Relaxed structures: HfV2O7

In HfV2O7, one O atom in 28 (next to 2 V) was replaced by C or Ge. All runs used one cell of 40 atoms, in which the atoms and the lattice relaxed.

C substituting for O (next to 2 V) in HfV2O7 (Pa-3), 1 in 28, spin-polarized, relaxed in HSE06:
{"group": "R-3", "cell": {"a": 12.585, "c": 15.366}, "sites": [["C", "3b", 0, 0, 0.5], ["Hf", "3a", 0, 0, 0], ["Hf", "9e", 0, 0.5, 0], ["O", "9d", 0, 0.5, 0.5], ["O", "18f", 0.0061, 0.6505, 0.0608], ["O", "18f", 0.0111, 0.8706, 0.0771], ["O", "18f", 0.0313, 0.587, 0.8806], ["O", "18f", 0.0548, 0.1469, 0.3476], ["V", "6c", 0, 0, 0.3749], ["V", "18f", 0.0148, 0.2575, 0.8713]]}

C substituting for O (next to 2 V) in HfV2O7 (Pa-3), 1 in 28, spin-polarized, relaxed in PBEsol:
{"group": "R-3", "cell": {"a": 12.611, "c": 15.377}, "sites": [["C", "3b", 0, 0, 0.5], ["Hf", "3a", 0, 0, 0], ["Hf", "9e", 0, 0.5, 0], ["O", "9d", 0, 0.5, 0.5], ["O", "18f", 0.0067, 0.65, 0.0603], ["O", "18f", 0.0114, 0.8715, 0.0766], ["O", "18f", 0.0316, 0.5863, 0.8812], ["O", "18f", 0.0546, 0.1481, 0.3484], ["V", "6c", 0, 0, 0.3754], ["V", "18f", 0.0146, 0.2574, 0.8715]]}

C substituting for O (next to 2 V) in HfV2O7 (Pa-3), 1 in 28, spin-polarized, relaxed in r2SCAN:
{"group": "R-3", "cell": {"a": 12.582, "c": 15.398}, "sites": [["C", "3b", 0, 0, 0.5], ["Hf", "3a", 0, 0, 0], ["Hf", "9e", 0, 0.5, 0], ["O", "9d", 0, 0.5, 0.5], ["O", "18f", 0.0086, 0.6517, 0.0597], ["O", "18f", 0.0134, 0.8727, 0.0773], ["O", "18f", 0.0295, 0.5852, 0.8807], ["O", "18f", 0.0522, 0.1473, 0.3461], ["V", "6c", 0, 0, 0.3744], ["V", "18f", 0.0138, 0.2571, 0.8715]]}

C substituting for O (next to 2 V) in HfV2O7 (Pa-3), 1 in 28, spin-polarized, relaxed in r2SCAN+D3(BJ)-ATM:
{"group": "R-3", "cell": {"a": 12.546, "c": 15.378}, "sites": [["C", "3b", 0, 0, 0.5], ["Hf", "3a", 0, 0, 0], ["Hf", "9e", 0, 0.5, 0], ["O", "9d", 0, 0.5, 0.5], ["O", "18f", 0.0099, 0.6527, 0.0592], ["O", "18f", 0.0147, 0.8737, 0.0776], ["O", "18f", 0.0286, 0.5844, 0.8806], ["O", "18f", 0.0505, 0.1471, 0.3454], ["V", "6c", 0, 0, 0.3742], ["V", "18f", 0.0134, 0.2568, 0.8715]]}

Ge substituting for O (next to 2 V) in HfV2O7 (Pa-3), 1 in 28, spin-polarized, relaxed in HSE06:
{"group": "R-3", "cell": {"a": 12.515, "c": 15.514}, "sites": [["Ge", "3b", 0, 0, 0.5], ["Hf", "3a", 0, 0, 0], ["Hf", "9e", 0, 0.5, 0], ["O", "9d", 0, 0.5, 0.5], ["O", "18f", 0.0123, 0.693, 0.3948], ["O", "18f", 0.0138, 0.872, 0.0784], ["O", "18f", 0.0252, 0.5852, 0.8807], ["O", "18f", 0.0457, 0.1477, 0.3293], ["V", "6c", 0, 0, 0.3505], ["V", "18f", 0.0127, 0.2575, 0.8707]]}

Ge substituting for O (next to 2 V) in HfV2O7 (Pa-3), 1 in 28, spin-polarized, relaxed in PBEsol:
{"group": "R-3", "cell": {"a": 12.521, "c": 15.535}, "sites": [["Ge", "3b", 0, 0, 0.5], ["Hf", "3a", 0, 0, 0], ["Hf", "9e", 0, 0.5, 0], ["O", "9d", 0, 0.5, 0.5], ["O", "18f", 0.0122, 0.6946, 0.3944], ["O", "18f", 0.0146, 0.8732, 0.0779], ["O", "18f", 0.0251, 0.5841, 0.8813], ["O", "18f", 0.0436, 0.1487, 0.3302], ["V", "6c", 0, 0, 0.3505], ["V", "18f", 0.0123, 0.2573, 0.8708]]}

Ge substituting for O (next to 2 V) in HfV2O7 (Pa-3), 1 in 28, spin-polarized, relaxed in r2SCAN:
{"group": "R-3", "cell": {"a": 12.48, "c": 15.542}, "sites": [["Ge", "3b", 0, 0, 0.5], ["Hf", "3a", 0, 0, 0], ["Hf", "9e", 0, 0.5, 0], ["O", "9d", 0, 0.5, 0.5], ["O", "18f", 0.0102, 0.6947, 0.3934], ["O", "18f", 0.0172, 0.8748, 0.0789], ["O", "18f", 0.022, 0.5828, 0.8808], ["O", "18f", 0.0423, 0.1479, 0.3269], ["V", "6c", 0, 0, 0.3495], ["V", "18f", 0.0112, 0.257, 0.8708]]}

Ge substituting for O (next to 2 V) in HfV2O7 (Pa-3), 1 in 28, spin-polarized, relaxed in r2SCAN+D3(BJ)-ATM:
{"group": "R-3", "cell": {"a": 12.428, "c": 15.518}, "sites": [["Ge", "3b", 0, 0, 0.5], ["Hf", "3a", 0, 0, 0], ["Hf", "9e", 0, 0.5, 0], ["O", "9d", 0, 0.5, 0.5], ["O", "18f", 0.0087, 0.6952, 0.3927], ["O", "18f", 0.019, 0.8762, 0.0794], ["O", "18f", 0.0203, 0.5818, 0.8807], ["O", "18f", 0.0402, 0.1476, 0.3256], ["V", "6c", 0, 0, 0.349], ["V", "18f", 0.0105, 0.2568, 0.8708]]}
